Relaxed structures: TiCr2Si6

Films of TiCr2Si6 with (001) faces were cut to different thicknesses. Each has the bulk's composition, and bare surfaces. Indices refer to the conventional cell of the ordered crystal (C222). On the hexagonal axes of the simpler crystal in which Ti and Cr aren't told apart, (001) is of the type {0001}. The in-plane lattice was held at the bulk's, and all atoms relaxed.

TiCr2Si6 (C222), relaxed in PBE (GPAW):
{"group": "C222", "cell": {"a": 4.586, "b": 7.857, "c": 6.353}, "sites": [["Cr", "4k", 0.25, 0.25, 0.833], ["Si", "4h", 0, 0.161, 0.5], ["Si", "8l", 0.2436, 0.0853, 0.1628], ["Ti", "2c", 0, 0.5, 0.5]]}

The (001) surface of TiCr2Si6 (C222), 6.3 Å film, relaxed in PBE (GPAW) (doubtful):
9
Lattice="4.549 0.0005 0 -2.2374 3.9607 0 0 0 17.2778" pbc="T T F"
Si -0.03 1.318 6.419
Si 2.341 2.643 6.419
Cr 2.274 0 6.694
Si 3.473 0.628 8.639
Ti 1.156 1.981 8.639
Si -1.161 3.333 8.639
Cr -1.119 1.98 10.584
Si 1.162 0.622 10.859
Si 1.15 3.339 10.859

The (001) surface of TiCr2Si6 (C222), 12.7 Å film, relaxed in PBE (GPAW) (doubtful):
18
Lattice="4.549 0.0005 0 -2.2374 3.9607 0 0 0 23.6211" pbc="T T F"
Si -0.023 1.318 6.389
Si 2.334 2.643 6.389
Cr 2.274 0 6.703
Si 3.486 0.646 8.626
Ti 1.156 1.981 8.602
Si -1.174 3.315 8.626
Si 1.147 0.629 10.769
Cr -1.119 1.98 10.76
Si 1.165 3.332 10.769
Cr 2.274 0 12.861
Si -0.017 1.308 12.852
Si 2.328 2.654 12.852
Si 3.464 0.609 14.995
Ti 1.156 1.981 15.019
Si -1.152 3.353 14.995
Cr -1.119 1.98 16.918
Si 1.159 0.629 17.232
Si 1.153 3.332 17.232

The (001) surface of TiCr2Si6 (C222), 19.0 Å film, relaxed in PBE (GPAW) (doubtful):
27
Lattice="4.549 0.0005 0 -2.2374 3.9607 0 0 0 29.9643" pbc="T T F"
Si -0.021 1.318 6.381
Si 2.333 2.643 6.381
Cr 2.274 0 6.698
Si 3.487 0.649 8.62
Ti 1.156 1.981 8.594
Si -1.176 3.312 8.62
Si 1.152 0.628 10.761
Cr -1.119 1.98 10.759
Si 1.16 3.333 10.761
Si -0.013 1.298 12.838
Si 2.325 2.663 12.838
Cr 2.274 0 12.871
Si 3.458 0.637 14.982
Ti 1.156 1.981 14.982
Si -1.146 3.324 14.982
Si 1.137 0.627 17.127
Cr -1.119 1.98 17.093
Si 1.175 3.334 17.127
Cr 2.274 0 19.205
Si -0.02 1.312 19.203
Si 2.332 2.649 19.203
Si 3.462 0.606 21.344
Si -1.15 3.355 21.344
Ti 1.156 1.981 21.37
Cr -1.119 1.98 23.266
Si 1.158 0.63 23.583
Si 1.154 3.331 23.583
